Relaxed structures: LiNb2O5

Films of LiNb2O5 with (010) faces were cut to different thicknesses. Each has the bulk's composition, and bare surfaces. The in-plane lattice was held at the bulk's, and all atoms relaxed.

LiNb2O5 (Pmmn), relaxed in PBEsol:
{"group": "Pmmn", "origin": 2, "cell": {"a": 4.051, "b": 12.115, "c": 3.954}, "sites": [["Li", "2b", 0.25, 0.75, 0.3466], ["Nb", "4e", 0.25, 0.0884, 0.4371], ["O", "2a", 0.25, 0.25, 0.5059], ["O", "4e", 0.25, 0.0874, 0.9813], ["O", "4e", 0.25, 0.5895, 0.5041]]}

The (010) surface of LiNb2O5 (Pmmn), 6.1 Å film, relaxed in PBEsol:
8
Lattice="3.9541 0 0 0 4.0509 0 0 0 16.9322" pbc="T T F"
O 0 2.025 6.149
O 1.969 0 6.545
Nb 2.143 2.025 6.544
Li 1.669 0 8.466
O 2.051 2.025 8.466
O 1.969 0 10.387
Nb 2.143 2.025 10.388
O 0 2.025 10.783

The (010) surface of LiNb2O5 (Pmmn), 12.1 Å film, relaxed in PBEsol:
16
Lattice="3.9541 0 0 0 4.0509 0 0 0 23.0056" pbc="T T F"
O 3.765 2.025 6.15
O 1.784 0 6.556
Nb 1.945 2.025 6.581
O 1.88 2.025 8.414
Li 1.327 0 8.516
O 1.963 0 10.399
O 0.027 2.025 10.385
Nb 2.137 2.025 10.516
Nb 1.817 0 12.49
O 3.927 0 12.621
O 1.991 2.025 12.606
Li 2.627 2.025 14.49
O 2.074 0 14.592
Nb 2.009 0 16.425
O 2.17 2.025 16.449
O 0.189 0 16.856

The (010) surface of LiNb2O5 (Pmmn), 18.2 Å film, relaxed in PBEsol:
24
Lattice="3.9541 0 0 0 4.0509 0 0 0 29.0791" pbc="T T F"
O 3.834 2.025 6.155
O 1.854 0 6.571
Nb 2.014 2.025 6.59
O 1.955 2.025 8.425
Li 1.388 0 8.542
O 2.068 0 10.422
O 0.117 2.025 10.351
Nb 2.243 2.025 10.505
O 0.028 0 12.548
Nb 1.862 0 12.574
O 2.038 2.025 12.593
O 2.093 0 14.54
Li 2.683 2.025 14.54
O 0.028 0 16.531
Nb 1.862 0 16.505
O 2.038 2.025 16.486
Nb 2.243 2.025 18.574
O 2.068 0 18.657
O 0.117 2.025 18.728
Li 1.388 0 20.537
O 1.955 2.025 20.654
O 1.854 0 22.508
Nb 2.014 2.025 22.489
O 3.834 2.025 22.924
